Relaxed structures: Au5Cu7

One point defect at a time was put into Au5Cu7: Cu vacancy (site 1 of 4); Cu vacancy (site 3 of 4); Au vacancy (next to 5 Au and 7 Cu). The perfect cell has 36 atoms. Its lattice was held, and the atoms relaxed.

A neutral Cu vacancy (site 1 of 4) in Au5Cu7 (C2/m), 36-atom cell, relaxed in r2SCAN:
{"group": "C2/m", "cell": {"a": 11.554, "b": 11.326, "c": 8.639, "beta": 115.98}, "sites": [["Au", "2d", 0, 0.5, 0.5], ["Au", "4h", 0, 0.1686, 0.5], ["Au", "4i", 0.1555, 0.5, 0.9853], ["Au", "4i", 0.2424, 0, 0.2592], ["Au", "8j", 0.1401, 0.1592, 0.9854], ["Au", "8j", 0.2459, 0.3312, 0.2525], ["Cu", "4g", 0, 0.3356, 0], ["Cu", "4i", 0.071, 0, 0.7389], ["Cu", "4i", 0.0857, 0.5, 0.257], ["Cu", "4i", 0.1685, 0, 0.5035], ["Cu", "8j", 0.0737, 0.3326, 0.7462], ["Cu", "8j", 0.0892, 0.1682, 0.2671], ["Cu", "8j", 0.1686, 0.3347, 0.4977]]}

A neutral Cu vacancy (site 1 of 4) in Au5Cu7 (C2/m), 36-atom cell, relaxed in PBEsol:
{"group": "C2/m", "cell": {"a": 11.449, "b": 11.253, "c": 8.589, "beta": 115.92}, "sites": [["Au", "2d", 0, 0.5, 0.5], ["Au", "4h", 0, 0.1686, 0.5], ["Au", "4i", 0.1563, 0.5, 0.9869], ["Au", "4i", 0.2428, 0, 0.2586], ["Au", "8j", 0.1424, 0.16, 0.9872], ["Au", "8j", 0.2463, 0.3315, 0.2524], ["Cu", "4g", 0, 0.3354, 0], ["Cu", "4i", 0.0718, 0, 0.7401], ["Cu", "4i", 0.0855, 0.5, 0.2569], ["Cu", "4i", 0.1684, 0, 0.5034], ["Cu", "8j", 0.0754, 0.3329, 0.7469], ["Cu", "8j", 0.0884, 0.1681, 0.2658], ["Cu", "8j", 0.1685, 0.3345, 0.498]]}

A neutral Cu vacancy (site 3 of 4) in Au5Cu7 (C2/m), 36-atom cell, relaxed in r2SCAN:
35
Lattice="-5.7769 -5.6632 0.017 -5.7769 5.6632 0.017 3.7618 0 -7.7772" pbc="T T T"
Au -3.82 -3.758 -7.665
Cu 3.744 0 -7.749
Au -3.82 3.758 -7.665
Au -3.829 0 -7.635
Cu -2.018 -3.744 -5.753
Cu -3.847 -1.886 -5.751
Au -0.158 -1.884 -5.754
Cu 1.958 0 -5.803
Cu -3.847 1.886 -5.751
Au -0.158 1.884 -5.754
Cu -2.018 3.744 -5.753
Au -6.037 0 -5.661
Cu -2.012 0 -5.727
Au -3.862 -3.827 -3.88
Cu -5.816 -1.905 -3.856
Cu -1.964 -1.909 -3.875
Au -3.91 0 -3.874
Cu -0.046 0 -3.882
Cu -5.816 1.905 -3.856
Cu -1.964 1.909 -3.875
Au -3.862 3.827 -3.88
Cu -5.783 -3.755 -2.014
Cu -3.942 -1.909 -1.982
Au -7.624 -1.826 -2.017
Cu -5.756 0 -2.003
Au -1.839 0 -2.013
Au -7.624 1.826 -2.017
Cu -3.942 1.909 -1.982
Cu -5.783 3.755 -2.014
Cu -9.769 0 -1.944
Au -3.977 -3.789 -0.078
Au -3.954 0 -0.092
Au -3.977 3.789 -0.078
Cu -5.774 -1.873 -0.003
Cu -5.774 1.873 -0.003

A neutral Cu vacancy (site 3 of 4) in Au5Cu7 (C2/m), 36-atom cell, relaxed in PBEsol:
35
Lattice="-5.7242 -5.6265 0.0186 -5.7242 5.6265 0.0186 3.7298 0 -7.7367" pbc="T T T"
Cu 3.711 0 -7.711
Au -3.79 -3.73 -7.636
Au -3.799 0 -7.6
Au -3.79 3.73 -7.636
Cu 1.931 0 -5.781
Cu -1.999 -3.724 -5.723
Cu -3.82 -1.874 -5.722
Au -0.146 -1.874 -5.728
Cu -1.99 0 -5.701
Cu -3.82 1.874 -5.722
Au -0.146 1.874 -5.728
Cu -1.999 3.724 -5.723
Au -5.962 0 -5.639
Au -3.828 -3.805 -3.859
Cu -1.944 -1.899 -3.852
Au -3.869 0 -3.851
Cu -0.051 0 -3.863
Cu -1.944 1.899 -3.852
Au -3.828 3.805 -3.859
Cu -5.763 -1.891 -3.834
Cu -5.763 1.891 -3.834
Cu -5.731 -3.728 -1.998
Cu -3.892 -1.898 -1.967
Au -7.565 -1.809 -1.999
Cu -5.7 0 -1.988
Au -1.83 0 -1.995
Au -7.565 1.809 -1.999
Cu -3.892 1.898 -1.967
Cu -5.731 3.728 -1.998
Cu -9.673 0 -1.926
Au -3.935 -3.765 -0.065
Au -3.91 0 -0.079
Au -3.935 3.765 -0.065
Cu -5.72 -1.86 0
Cu -5.72 1.86 0

A neutral Au vacancy (next to 5 Au and 7 Cu) in Au5Cu7 (C2/m), 36-atom cell, relaxed in r2SCAN:
35
Lattice="-5.7769 -5.6632 0.017 -5.7769 5.6632 0.017 3.7618 0 -7.7772" pbc="T T T"
Au -3.814 -3.736 -7.663
Cu -2.064 -1.807 -7.748
Cu -7.794 0 -7.723
Cu -2.064 1.807 -7.748
Au -3.814 3.736 -7.663
Cu -2.005 -3.793 -5.75
Cu -3.842 -1.87 -5.793
Au -0.188 -1.889 -5.752
Au -5.862 0 -5.785
Cu -2.069 0 -5.842
Cu 1.935 0 -5.799
Cu -3.842 1.87 -5.793
Au -0.188 1.889 -5.752
Cu -2.005 3.793 -5.75
Au -3.894 -3.783 -3.861
Cu -5.833 -1.871 -3.852
Cu -1.964 -1.918 -3.863
Cu -7.724 0 -3.896
Au -3.844 0 -3.906
Cu -0.065 0 -3.877
Cu -5.833 1.871 -3.852
Cu -1.964 1.918 -3.863
Au -3.894 3.783 -3.861
Cu -5.798 -3.72 -1.995
Cu -3.937 -1.892 -1.966
Cu -5.721 0 -2.018
Au -1.833 0 -1.989
Cu -3.937 1.892 -1.966
Cu -5.798 3.72 -1.995
Au -7.623 -1.759 -1.922
Cu -9.789 0 -1.948
Au -7.623 1.759 -1.922
Au -3.952 -3.801 -0.085
Au -3.968 0 -0.077
Au -3.952 3.801 -0.085

A neutral Au vacancy (next to 5 Au and 7 Cu) in Au5Cu7 (C2/m), 36-atom cell, relaxed in PBEsol:
35
Lattice="-5.7242 -5.6265 0.0186 -5.7242 5.6265 0.0186 3.7298 0 -7.7367" pbc="T T T"
Cu -2.04 -1.79 -7.71
Cu -7.724 0 -7.677
Cu -2.04 1.79 -7.71
Au -3.783 -3.708 -7.635
Au -3.783 3.708 -7.635
Cu -3.813 -1.859 -5.764
Au -5.798 0 -5.755
Cu -2.042 0 -5.804
Cu 1.903 0 -5.774
Cu -3.813 1.859 -5.764
Cu -1.988 -3.769 -5.723
Au -0.173 -1.882 -5.729
Au -0.173 1.882 -5.729
Cu -1.988 3.769 -5.723
Cu -7.654 0 -3.875
Au -3.808 0 -3.878
Cu -0.07 0 -3.867
Au -3.86 -3.758 -3.839
Cu -5.779 -1.855 -3.83
Cu -1.941 -1.908 -3.841
Cu -5.779 1.855 -3.83
Cu -1.941 1.908 -3.841
Au -3.86 3.758 -3.839
Cu -5.748 -3.689 -1.979
Cu -5.665 0 -1.995
Au -1.817 0 -1.974
Cu -5.748 3.689 -1.979
Cu -3.885 -1.882 -1.948
Au -7.568 -1.741 -1.906
Cu -9.705 0 -1.933
Au -7.568 1.741 -1.906
Cu -3.885 1.882 -1.948
Au -3.915 -3.777 -0.074
Au -3.912 0 -0.064
Au -3.915 3.777 -0.074
